Relaxed structures: V5Te4

Hydrostatic pressure was applied to V5Te4. The atoms and the lattice relaxed at each pressure.

V5Te4 (I4/m), spin-polarized, unstable to distortion according to a learned potential, relaxed in r2SCAN (VASP) (doubtful):
{"group": "I4/m", "cell": {"a": 10.245, "c": 3.954}, "sites": [["Te", "8h", 0.081, 0.2678, 0], ["V", "2a", 0, 0, 0], ["V", "8h", 0.0908, 0.8212, 0.5]]}

V5Te4 (I4/m), at 1.5 GPa, spin-polarized, relaxed in r2SCAN (VASP) (doubtful):
{"group": "I4/m", "cell": {"a": 10.135, "c": 3.928}, "sites": [["Te", "8h", 0.0796, 0.2703, 0], ["V", "2a", 0, 0, 0], ["V", "8h", 0.0916, 0.8216, 0.5]]}

V5Te4 (I4/m), at 1.5 GPa, spin-polarized, relaxed in PBEsol (Quantum ESPRESSO):
{"group": "I4/m", "cell": {"a": 9.453, "c": 3.878}, "sites": [["Te", "8h", 0.0709, 0.2818, 0], ["V", "2a", 0, 0, 0], ["V", "8h", 0.0941, 0.8377, 0.5]]}

V5Te4 (I4/m), at 3 GPa, spin-polarized, relaxed in r2SCAN (VASP) (doubtful):
{"group": "I4/m", "cell": {"a": 10.03, "c": 3.905}, "sites": [["Te", "8h", 0.078, 0.2727, 0], ["V", "2a", 0, 0, 0], ["V", "8h", 0.0926, 0.8223, 0.5]]}

V5Te4 (I4/m), at 3 GPa, spin-polarized, relaxed in PBEsol (Quantum ESPRESSO):
{"group": "I4/m", "cell": {"a": 9.392, "c": 3.857}, "sites": [["Te", "8h", 0.0695, 0.2834, 0], ["V", "2a", 0, 0, 0], ["V", "8h", 0.0959, 0.837, 0.5]]}

V5Te4 (I4/m), at 6 GPa, spin-polarized, relaxed in r2SCAN (VASP) (doubtful: the run may have ended in a false, metastable or unconverged electronic or spin state):
{"group": "I4/m", "cell": {"a": 9.429, "c": 3.891}, "sites": [["Te", "8h", 0.0706, 0.2814, 0], ["V", "2a", 0, 0, 0], ["V", "8h", 0.0939, 0.8375, 0.5]]}

V5Te4 (I4/m), at 6 GPa, spin-polarized, relaxed in PBEsol (Quantum ESPRESSO):
{"group": "I4/m", "cell": {"a": 9.294, "c": 3.809}, "sites": [["Te", "8h", 0.067, 0.2862, 0], ["V", "2a", 0, 0, 0], ["V", "8h", 0.0995, 0.8354, 0.5]]}
